Zr3Sc3Ru2Rh4 (I4/mmm)

Zr3Sc3Ru2Rh4 was derived from Sc3RuPt2 (P4/mmm) by replacing 50% of the Sc by Zr in an ordered pattern, then replacing Pt by Rh.

How was it computed?
The geometry is from PBEsol (our DFT code, 420 eV cutoff) under symmetry constraints. Values from the hybrid HSE06 (our DFT code), the machine-learned potential MACE-MPA-0 and r2SCAN (our DFT code) follow a separate relaxation.

Computing times, on virtual CPUs of a shared AMD EPYC server
Method | k-points | One run
PBEsol (our DFT code) | 7×7×7 | 44 s on 1 CPU
r2SCAN (our DFT code) | 7×7×7 | 48 s on 1 CPU
TM (VASP) | 7×7×7 | not given
HSE06 (our DFT code) | 7×7×7 | 32 s on 16 CPUs
HISS (our DFT code) | 7×7×7 | 49 s on 16 CPUs
MACE-MPA-0 | n/a | under 1 s on 1 CPU
One run is the wall time to compute the 12-atom cell from scratch, at fixed geometry with those k-points, plus any analysis of its bands, orbitals and charges, which differs between methods.

HSE06 tends to make a metal's bands too wide and its moments too large, so a GGA is often nearer to measurement. The density of states is a broadened average over interpolated bands, and can be 20% or more from the value at the Fermi level itself.

Where are the atoms?
Tetragonal, I4/mmm (No. 139), with a = 4.568 Å, c = 19.112 Å
Zr 2a (0, 0, 0), 4e (0, 0, 0.3318)
Sc 2b (0, 0, 1/2), 4e (0, 0, 0.1675)
Ru 4d (0, 1/2, 1/4)
Rh 8g (0, 1/2, 0.0824)

What is known of its stability?
At 0 K, PBEsol finds no imaginary vibration at the zone centre.

What does the calculation predict?
Property | Method and value
Formation energy (eV/atom) | PBEsol gives −0.826, HSE06 gives −1.068, MACE-MPA-0 gives −0.847, r2SCAN gives −0.912
Volume per atom (Å³) | PBEsol gives 16.62, HSE06 gives 16.93, MACE-MPA-0 gives 17.29, r2SCAN gives 17.03
Bulk modulus (GPa) | PBEsol gives 172, MACE-MPA-0 gives 153, r2SCAN gives 167
Density of states within 0.4 eV of E_F (states/eV per atom) | PBEsol gives 0.52, HSE06 gives 0.35, r2SCAN gives 0.47
Shear modulus (GPa) | PBEsol gives 63, MACE-MPA-0 gives 59, r2SCAN gives 63
Debye temperature from elasticity (K) | PBEsol gives 355, MACE-MPA-0 gives 347, r2SCAN gives 358

It has no band gap in PBEsol. It has none in HSE06 or HISS either.